Relaxed structures: HgS

In HgS, a fraction x of the Hg atoms was replaced by Cd. Every composition used one cell of 8 atoms with 4 of these sites, and the atoms and the lattice relaxed.

HgS (F-43m), relaxed in LAK (VASP):
{"group": "F-43m", "cell": {"a": 6.046}, "sites": [["Hg", "4a", 0, 0, 0], ["S", "4c", 0.25, 0.25, 0.25]]}

CdHg3S4 (P-43m), relaxed in PBE (CP2K):
{"group": "P-43m", "cell": {"a": 6.005}, "sites": [["Cd", "1a", 0, 0, 0], ["Hg", "3c", 0, 0.5, 0.5], ["S", "4e", 0.2487, 0.2487, 0.2487]]}

CdHgS2 (P-4m2), relaxed in LAK (VASP):
{"group": "P-4m2", "cell": {"a": 4.255, "c": 5.993}, "sites": [["Cd", "1a", 0, 0, 0], ["Hg", "1c", 0.5, 0.5, 0.5], ["S", "2g", 0, 0.5, 0.7547]]}

Cd3HgS4 (P-43m), relaxed in PBE (CP2K):
{"group": "P-43m", "cell": {"a": 5.978}, "sites": [["Cd", "3d", 0, 0, 0.5], ["Hg", "1b", 0.5, 0.5, 0.5], ["S", "4e", 0.2484, 0.2484, 0.7516]]}
